Relaxed structures: LiZrPdAl

The Li and Pd atoms of LiZrPdAl were arranged in different patterns on the sites that they share. All patterns used one cell of 16 atoms with 8 of these sites, and the atoms and the lattice relaxed.

LiZrPdAl (F-43m), relaxed in PBEsol (GPAW):
{"group": "F-43m", "cell": {"a": 6.305}, "sites": [["Al", "4d", 0.25, 0.25, 0.75], ["Li", "4a", 0, 0, 0], ["Pd", "4b", 0, 0, 0.5], ["Zr", "4c", 0.25, 0.25, 0.25]]}

LiZrPdAl (F-43m), relaxed in rMS-RPBEl (VASP):
{"group": "F-43m", "cell": {"a": 6.352}, "sites": [["Al", "4d", 0.25, 0.25, 0.75], ["Li", "4a", 0, 0, 0], ["Pd", "4b", 0, 0, 0.5], ["Zr", "4c", 0.25, 0.25, 0.25]]}

LiZrPdAl (P42/mmc), relaxed in r2SCAN (VASP):
{"group": "P4_2/mmc", "cell": {"a": 4.346, "c": 6.877}, "sites": [["Al", "2d", 0, 0.5, 0.5], ["Li", "2e", 0, 0, 0.25], ["Pd", "2f", 0.5, 0.5, 0.25], ["Zr", "2c", 0, 0.5, 0]]}

LiZrPdAl (P42/mmc), relaxed in PBEsol (GPAW):
{"group": "P4_2/mmc", "cell": {"a": 4.328, "c": 6.827}, "sites": [["Al", "2d", 0, 0.5, 0.5], ["Li", "2e", 0, 0, 0.25], ["Pd", "2f", 0.5, 0.5, 0.25], ["Zr", "2c", 0, 0.5, 0]]}

LiZrPdAl (P42/mmc), relaxed in rMS-RPBEl (VASP):
{"group": "P4_2/mmc", "cell": {"a": 4.362, "c": 6.878}, "sites": [["Al", "2d", 0, 0.5, 0.5], ["Li", "2e", 0, 0, 0.25], ["Pd", "2f", 0.5, 0.5, 0.25], ["Zr", "2c", 0, 0.5, 0]]}

LiZrPdAl (P-43m), relaxed in PBEsol (GPAW):
{"group": "P-43m", "cell": {"a": 6.33}, "sites": [["Al", "4e", 0.25, 0.25, 0.25], ["Li", "1a", 0, 0, 0], ["Li", "3d", 0, 0, 0.5], ["Pd", "1b", 0.5, 0.5, 0.5], ["Pd", "3c", 0, 0.5, 0.5], ["Zr", "4e", 0.2478, 0.2478, 0.7522]]}

LiZrPdAl (P-43m), relaxed in rMS-RPBEl (VASP):
{"group": "P-43m", "cell": {"a": 6.378}, "sites": [["Al", "4e", 0.2514, 0.2514, 0.2514], ["Li", "1a", 0, 0, 0], ["Li", "3d", 0, 0, 0.5], ["Pd", "1b", 0.5, 0.5, 0.5], ["Pd", "3c", 0, 0.5, 0.5], ["Zr", "4e", 0.248, 0.248, 0.752]]}

LiZrPdAl (P4/nmm), relaxed in r2SCAN (VASP):
{"group": "P4/nmm", "origin": 2, "cell": {"a": 4.58, "c": 6.198}, "sites": [["Al", "2c", 0.25, 0.25, 0.7525], ["Li", "2a", 0.25, 0.75, 0], ["Pd", "2b", 0.25, 0.75, 0.5], ["Zr", "2c", 0.25, 0.25, 0.249]]}

LiZrPdAl (P4/nmm), relaxed in PBEsol (GPAW):
{"group": "P4/nmm", "origin": 2, "cell": {"a": 4.554, "c": 6.164}, "sites": [["Al", "2c", 0.25, 0.25, 0.7524], ["Li", "2a", 0.25, 0.75, 0], ["Pd", "2b", 0.25, 0.75, 0.5], ["Zr", "2c", 0.25, 0.25, 0.2499]]}

LiZrPdAl (P4/nmm), relaxed in rMS-RPBEl (VASP):
{"group": "P4/nmm", "origin": 2, "cell": {"a": 4.594, "c": 6.206}, "sites": [["Al", "2c", 0.25, 0.25, 0.7506], ["Li", "2a", 0.25, 0.75, 0], ["Pd", "2b", 0.25, 0.75, 0.5], ["Zr", "2c", 0.25, 0.25, 0.251]]}
